Relaxed structures: LiNbO2

In LiNbO2, one Nb atom in 8 was replaced by Fe or Au. All runs used one cell of 32 atoms, in which the atoms and the lattice relaxed.

Fe substituting for Nb in LiNbO2 (P63/mmc), 1 in 8, spin-polarized, relaxed in r2SCAN (VASP):
{"group": "P-6m2", "cell": {"a": 5.792, "c": 10.375}, "sites": [["Fe", "1a", 0, 0, 0], ["Li", "2h", "1/3", "2/3", 0.2507], ["Li", "6n", 0.3282, 0.1641, 0.248], ["Nb", "1f", "2/3", "1/3", 0.5], ["Nb", "3j", 0.0074, 0.5037, 0], ["Nb", "3k", 0.1667, 0.3335, 0.5], ["O", "2g", 0, 0, 0.3719], ["O", "2i", "2/3", "1/3", 0.1254], ["O", "6n", 0.1699, 0.3398, 0.1253], ["O", "6n", 0.5, 0.0001, 0.3723]]}

Fe substituting for Nb in LiNbO2 (P63/mmc), 1 in 8, spin-polarized, relaxed in PBEsol (VASP):
{"group": "P-6m2", "cell": {"a": 5.765, "c": 10.346}, "sites": [["Fe", "1a", 0, 0, 0], ["Li", "2h", "1/3", "2/3", 0.2512], ["Li", "6n", 0.3281, 0.164, 0.2478], ["Nb", "1f", "2/3", "1/3", 0.5], ["Nb", "3j", 0.0071, 0.5035, 0], ["Nb", "3k", 0.1667, 0.3334, 0.5], ["O", "2g", 0, 0, 0.3724], ["O", "2i", "2/3", "1/3", 0.1251], ["O", "6n", 0.17, 0.3399, 0.125], ["O", "6n", 0.5, 0.0001, 0.3727]]}

Au substituting for Nb in LiNbO2 (P63/mmc), 1 in 8, spin-polarized, relaxed in r2SCAN (VASP):
{"group": "P3m1", "cell": {"a": 5.872, "c": 10.424}, "sites": [["Au", "1a", 0, 0, 0.2221], ["Li", "1b", "1/3", "2/3", 0.5059], ["Li", "1b", "1/3", "2/3", 0.9957], ["Li", "3d", 0.3248, 0.1624, 0.4979], ["Li", "3d", 0.3398, 0.1699, 0.0001], ["Nb", "1c", "2/3", "1/3", 0.751], ["Nb", "3d", 0.0124, 0.5062, 0.2557], ["Nb", "3d", 0.1666, 0.3331, 0.7519], ["O", "1a", 0, 0, 0.6252], ["O", "1a", 0, 0, 0.8797], ["O", "1c", "2/3", "1/3", 0.1309], ["O", "1c", "2/3", "1/3", 0.3781], ["O", "3d", 0.1808, 0.3615, 0.384], ["O", "3d", 0.188, 0.3759, 0.1209], ["O", "3d", 0.5001, 0.0003, 0.6265], ["O", "3d", 0.501, 0.002, 0.8778]]}

Au substituting for Nb in LiNbO2 (P63/mmc), 1 in 8, spin-polarized, relaxed in PBEsol (VASP):
{"group": "P3m1", "cell": {"a": 5.846, "c": 10.405}, "sites": [["Au", "1a", 0, 0, 0.2195], ["Li", "1b", "1/3", "2/3", 0.5061], ["Li", "1b", "1/3", "2/3", 0.9937], ["Li", "3d", 0.3239, 0.1619, 0.4979], ["Li", "3d", 0.3399, 0.1699, 0.0001], ["Nb", "1c", "2/3", "1/3", 0.751], ["Nb", "3d", 0.0117, 0.5059, 0.2562], ["Nb", "3d", 0.1666, 0.3331, 0.7519], ["O", "1a", 0, 0, 0.626], ["O", "1a", 0, 0, 0.8789], ["O", "1c", "2/3", "1/3", 0.1322], ["O", "1c", "2/3", "1/3", 0.3777], ["O", "3d", 0.1809, 0.3619, 0.3842], ["O", "3d", 0.189, 0.3779, 0.1212], ["O", "3d", 0.5002, 0.0003, 0.6272], ["O", "3d", 0.5009, 0.0019, 0.8772]]}
